Relaxed structures: La2Pt3InGa4

In La2Pt3InGa4, one Ga atom in 12 (site 1 of 3) was replaced by Cd, Sn or Pb. All runs used one cell of 30 atoms, in which the atoms and the lattice relaxed.

La2Pt3InGa4 (C222), relaxed in r2SCAN:
{"group": "C222", "cell": {"a": 6.143, "b": 6.174, "c": 10.708}, "sites": [["Ga", "2c", 0, 0.5, 0.5], ["Ga", "2d", 0, 0, 0.5], ["Ga", "4k", 0.25, 0.25, 0.8545], ["In", "2b", 0, 0.5, 0], ["La", "4k", 0.25, 0.25, 0.2608], ["Pt", "2a", 0, 0, 0], ["Pt", "4k", 0.25, 0.25, 0.6235]]}

La2Pt3InGa4 (C222), relaxed in PBEsol:
{"group": "C222", "cell": {"a": 6.086, "b": 6.119, "c": 10.66}, "sites": [["Ga", "2c", 0, 0.5, 0.5], ["Ga", "2d", 0, 0, 0.5], ["Ga", "4k", 0.25, 0.25, 0.8545], ["In", "2b", 0, 0.5, 0], ["La", "4k", 0.25, 0.25, 0.2612], ["Pt", "2a", 0, 0, 0], ["Pt", "4k", 0.25, 0.25, 0.6243]]}

La2Pt3InGa4 (C222), relaxed in r2SCAN+rVV10:
{"group": "C222", "cell": {"a": 6.116, "b": 6.146, "c": 10.674}, "sites": [["Ga", "2c", 0, 0.5, 0.5], ["Ga", "2d", 0, 0, 0.5], ["Ga", "4k", 0.25, 0.25, 0.8546], ["In", "2b", 0, 0.5, 0], ["La", "4k", 0.25, 0.25, 0.2607], ["Pt", "2a", 0, 0, 0], ["Pt", "4k", 0.25, 0.25, 0.6237]]}

La2Pt3InGa4 (C222), relaxed in HSE06:
{"group": "C222", "cell": {"a": 6.14, "b": 6.181, "c": 10.717}, "sites": [["Ga", "2c", 0, 0.5, 0.5], ["Ga", "2d", 0, 0, 0.5], ["Ga", "4k", 0.25, 0.25, 0.8538], ["In", "2b", 0, 0.5, 0], ["La", "4k", 0.25, 0.25, 0.2609], ["Pt", "2a", 0, 0, 0], ["Pt", "4k", 0.25, 0.25, 0.623]]}

Cd substituting for Ga (site 1 of 3) in La2Pt3InGa4 (C222), 1 in 12, relaxed in r2SCAN:
{"group": "C222", "cell": {"a": 6.164, "b": 18.509, "c": 10.799}, "sites": [["Cd", "2c", 0, 0.5, 0.5], ["Ga", "2d", 0, 0, 0.5], ["Ga", "4h", 0, 0.1724, 0.5], ["Ga", "4h", 0, 0.333, 0.5], ["Ga", "4k", 0.25, 0.25, 0.8588], ["Ga", "8l", 0.2499, 0.418, 0.1451], ["In", "2b", 0, 0.5, 0], ["In", "4g", 0, 0.165, 0], ["La", "4k", 0.25, 0.25, 0.256], ["La", "8l", 0.2476, 0.0851, 0.7405], ["Pt", "2a", 0, 0, 0], ["Pt", "4g", 0, 0.3347, 0], ["Pt", "4k", 0.25, 0.25, 0.6291], ["Pt", "8l", 0.2337, 0.0889, 0.3728]]}

Cd substituting for Ga (site 1 of 3) in La2Pt3InGa4 (C222), 1 in 12, relaxed in PBEsol:
{"group": "C222", "cell": {"a": 6.096, "b": 18.3, "c": 10.79}, "sites": [["Cd", "2c", 0, 0.5, 0.5], ["Ga", "2d", 0, 0, 0.5], ["Ga", "4h", 0, 0.1705, 0.5], ["Ga", "4h", 0, 0.3344, 0.5], ["Ga", "4k", 0.25, 0.25, 0.8557], ["Ga", "8l", 0.2496, 0.4172, 0.1433], ["In", "2b", 0, 0.5, 0], ["In", "4g", 0, 0.1668, 0], ["La", "4k", 0.25, 0.25, 0.2587], ["La", "8l", 0.2484, 0.0843, 0.7411], ["Pt", "2a", 0, 0, 0], ["Pt", "4g", 0, 0.3333, 0], ["Pt", "4k", 0.25, 0.25, 0.6275], ["Pt", "8l", 0.2339, 0.0881, 0.3699]]}

Cd substituting for Ga (site 1 of 3) in La2Pt3InGa4 (C222), 1 in 12, relaxed in HSE06:
{"group": "C222", "cell": {"a": 6.12, "b": 18.925, "c": 10.661}, "sites": [["Cd", "2c", 0, 0.5, 0.5], ["Ga", "2d", 0, 0, 0.5], ["Ga", "4h", 0, 0.1815, 0.5], ["Ga", "4h", 0, 0.3257, 0.5], ["Ga", "4k", 0.25, 0.25, 0.8804], ["Ga", "8l", 0.2443, 0.076, 0.1573], ["In", "2b", 0, 0.5, 0], ["In", "4g", 0, 0.1522, 0], ["La", "4k", 0.25, 0.25, 0.2392], ["La", "8l", 0.2471, 0.4096, 0.735], ["Pt", "2a", 0, 0, 0], ["Pt", "4g", 0, 0.3452, 0], ["Pt", "4k", 0.25, 0.25, 0.6461], ["Pt", "8l", 0.2308, 0.093, 0.3855]]}

Sn substituting for Ga (site 1 of 3) in La2Pt3InGa4 (C222), 1 in 12, relaxed in r2SCAN:
{"group": "C222", "cell": {"a": 6.185, "b": 18.573, "c": 10.741}, "sites": [["Ga", "2d", 0, 0, 0.5], ["Ga", "4h", 0, 0.1689, 0.5], ["Ga", "4h", 0, 0.332, 0.5], ["Ga", "4k", 0.25, 0.25, 0.8557], ["Ga", "8l", 0.2492, 0.0833, 0.1437], ["In", "2b", 0, 0.5, 0], ["In", "4g", 0, 0.1675, 0], ["La", "4k", 0.25, 0.25, 0.2591], ["La", "8l", 0.2476, 0.0847, 0.7428], ["Pt", "2a", 0, 0, 0], ["Pt", "4g", 0, 0.3338, 0], ["Pt", "4k", 0.25, 0.25, 0.625], ["Pt", "8l", 0.2387, 0.087, 0.3737], ["Sn", "2c", 0, 0.5, 0.5]]}

Sn substituting for Ga (site 1 of 3) in La2Pt3InGa4 (C222), 1 in 12, relaxed in PBEsol:
{"group": "C222", "cell": {"a": 6.134, "b": 18.384, "c": 10.696}, "sites": [["Ga", "2d", 0, 0, 0.5], ["Ga", "4h", 0, 0.1694, 0.5], ["Ga", "4h", 0, 0.3317, 0.5], ["Ga", "4k", 0.25, 0.25, 0.8566], ["Ga", "8l", 0.2494, 0.083, 0.144], ["In", "2b", 0, 0.5, 0], ["In", "4g", 0, 0.167, 0], ["La", "4k", 0.25, 0.25, 0.2589], ["La", "8l", 0.2477, 0.0848, 0.7422], ["Pt", "2a", 0, 0, 0], ["Pt", "4g", 0, 0.334, 0], ["Pt", "4k", 0.25, 0.25, 0.6267], ["Pt", "8l", 0.2387, 0.0873, 0.3731], ["Sn", "2c", 0, 0.5, 0.5]]}

Sn substituting for Ga (site 1 of 3) in La2Pt3InGa4 (C222), 1 in 12, relaxed in HSE06:
{"group": "C222", "cell": {"a": 6.186, "b": 18.576, "c": 10.748}, "sites": [["Ga", "2d", 0, 0, 0.5], ["Ga", "4h", 0, 0.1683, 0.5], ["Ga", "4h", 0, 0.3323, 0.5], ["Ga", "4k", 0.25, 0.25, 0.8541], ["Ga", "8l", 0.2485, 0.0834, 0.1442], ["In", "2b", 0, 0.5, 0], ["In", "4g", 0, 0.1681, 0], ["La", "4k", 0.25, 0.25, 0.2598], ["La", "8l", 0.2483, 0.0845, 0.7427], ["Pt", "2a", 0, 0, 0], ["Pt", "4g", 0, 0.3337, 0], ["Pt", "4k", 0.25, 0.25, 0.6237], ["Pt", "8l", 0.2394, 0.0866, 0.374], ["Sn", "2c", 0, 0.5, 0.5]]}

Pb substituting for Ga (site 1 of 3) in La2Pt3InGa4 (C222), 1 in 12, relaxed in r2SCAN:
{"group": "C222", "cell": {"a": 6.197, "b": 18.616, "c": 10.761}, "sites": [["Ga", "2d", 0, 0, 0.5], ["Ga", "4h", 0, 0.1718, 0.5], ["Ga", "4h", 0, 0.3301, 0.5], ["Ga", "4k", 0.25, 0.25, 0.8594], ["Ga", "8l", 0.2486, 0.0823, 0.1442], ["In", "2b", 0, 0.5, 0], ["In", "4g", 0, 0.1658, 0], ["La", "4k", 0.25, 0.25, 0.2561], ["La", "8l", 0.2473, 0.0857, 0.7426], ["Pb", "2c", 0, 0.5, 0.5], ["Pt", "2a", 0, 0, 0], ["Pt", "4g", 0, 0.3354, 0], ["Pt", "4k", 0.25, 0.25, 0.6288], ["Pt", "8l", 0.2315, 0.0901, 0.3729]]}

Pb substituting for Ga (site 1 of 3) in La2Pt3InGa4 (C222), 1 in 12, relaxed in PBEsol:
{"group": "C222", "cell": {"a": 6.143, "b": 18.427, "c": 10.721}, "sites": [["Ga", "2d", 0, 0, 0.5], ["Ga", "4h", 0, 0.1718, 0.5], ["Ga", "4h", 0, 0.3305, 0.5], ["Ga", "4k", 0.25, 0.25, 0.859], ["Ga", "8l", 0.2491, 0.0824, 0.1439], ["In", "2b", 0, 0.5, 0], ["In", "4g", 0, 0.1661, 0], ["La", "4k", 0.25, 0.25, 0.2567], ["La", "8l", 0.2474, 0.0856, 0.7425], ["Pb", "2c", 0, 0.5, 0.5], ["Pt", "2a", 0, 0, 0], ["Pt", "4g", 0, 0.3349, 0], ["Pt", "4k", 0.25, 0.25, 0.6295], ["Pt", "8l", 0.2317, 0.09, 0.3718]]}

Pb substituting for Ga (site 1 of 3) in La2Pt3InGa4 (C222), 1 in 12, relaxed in r2SCAN+rVV10:
{"group": "C222", "cell": {"a": 6.17, "b": 18.528, "c": 10.728}, "sites": [["Ga", "2d", 0, 0, 0.5], ["Ga", "4h", 0, 0.1715, 0.5], ["Ga", "4h", 0, 0.3305, 0.5], ["Ga", "4k", 0.25, 0.25, 0.8585], ["Ga", "8l", 0.2487, 0.0825, 0.1437], ["In", "2b", 0, 0.5, 0], ["In", "4g", 0, 0.1664, 0], ["La", "4k", 0.25, 0.25, 0.2565], ["La", "8l", 0.2477, 0.0854, 0.7429], ["Pb", "2c", 0, 0.5, 0.5], ["Pt", "2a", 0, 0, 0], ["Pt", "4g", 0, 0.3347, 0], ["Pt", "4k", 0.25, 0.25, 0.6284], ["Pt", "8l", 0.2317, 0.0898, 0.3724]]}

Pb substituting for Ga (site 1 of 3) in La2Pt3InGa4 (C222), 1 in 12, relaxed in HSE06:
{"group": "C222", "cell": {"a": 6.201, "b": 18.607, "c": 10.767}, "sites": [["Ga", "2d", 0, 0, 0.5], ["Ga", "4h", 0, 0.1714, 0.5], ["Ga", "4h", 0, 0.3301, 0.5], ["Ga", "4k", 0.25, 0.25, 0.8585], ["Ga", "8l", 0.2478, 0.0823, 0.1451], ["In", "2b", 0, 0.5, 0], ["In", "4g", 0, 0.1659, 0], ["La", "4k", 0.25, 0.25, 0.2565], ["La", "8l", 0.248, 0.0857, 0.7423], ["Pb", "2c", 0, 0.5, 0.5], ["Pt", "2a", 0, 0, 0], ["Pt", "4g", 0, 0.3357, 0], ["Pt", "4k", 0.25, 0.25, 0.6281], ["Pt", "8l", 0.2328, 0.0896, 0.3738]]}
